Relaxed structures: Na3BiO4

Biaxial strain was applied to Na3BiO4 in the (001) plane. Positive strain is tensile. Indices refer to the conventional cell of the ordered crystal (Cmmm). The atoms and the rest of the lattice relaxed, so that the only stress is the imposed one.

Na3BiO4 (Cmmm), relaxed in PBEsol (VASP):
{"group": "Cmmm", "cell": {"a": 6.712, "b": 9.407, "c": 3.311}, "sites": [["Bi", "2d", 0, 0, 0.5], ["Na", "2c", 0, 0.5, 0.5], ["Na", "4e", 0.25, 0.25, 0], ["O", "4g", 0.2236, 0, 0], ["O", "4j", 0, 0.2163, 0.5]]}

Na3BiO4 (Cmmm), -0.8% biaxial strain in the (001) plane, relaxed in PBEsol (VASP):
{"group": "Cmmm", "cell": {"a": 6.659, "b": 9.331, "c": 3.321}, "sites": [["Bi", "2d", 0, 0, 0.5], ["Na", "2c", 0, 0.5, 0.5], ["Na", "4e", 0.25, 0.25, 0], ["O", "4g", 0.2242, 0, 0], ["O", "4j", 0, 0.2178, 0.5]]}

Na3BiO4 (Cmmm), -1.6% biaxial strain in the (001) plane, relaxed in PBEsol (VASP):
{"group": "Cmmm", "cell": {"a": 6.605, "b": 9.256, "c": 3.332}, "sites": [["Bi", "2d", 0, 0, 0.5], ["Na", "2c", 0, 0.5, 0.5], ["Na", "4e", 0.25, 0.25, 0], ["O", "4g", 0.2248, 0, 0], ["O", "4j", 0, 0.2193, 0.5]]}

Na3BiO4 (Cmmm), -2.4% biaxial strain in the (001) plane, relaxed in PBEsol (VASP):
{"group": "Cmmm", "cell": {"a": 6.551, "b": 9.181, "c": 3.343}, "sites": [["Bi", "2d", 0, 0, 0.5], ["Na", "2c", 0, 0.5, 0.5], ["Na", "4e", 0.25, 0.25, 0], ["O", "4g", 0.2254, 0, 0], ["O", "4j", 0, 0.2208, 0.5]]}

Na3BiO4 (Cmmm), -2.4% biaxial strain in the (001) plane, other dimensions held, relaxed in PBEsol (VASP):
{"group": "Cmmm", "cell": {"a": 6.551, "b": 9.181, "c": 3.311}, "sites": [["Bi", "2d", 0, 0, 0.5], ["Na", "2c", 0, 0.5, 0.5], ["Na", "4e", 0.25, 0.25, 0], ["O", "4g", 0.2264, 0, 0], ["O", "4j", 0, 0.2208, 0.5]]}
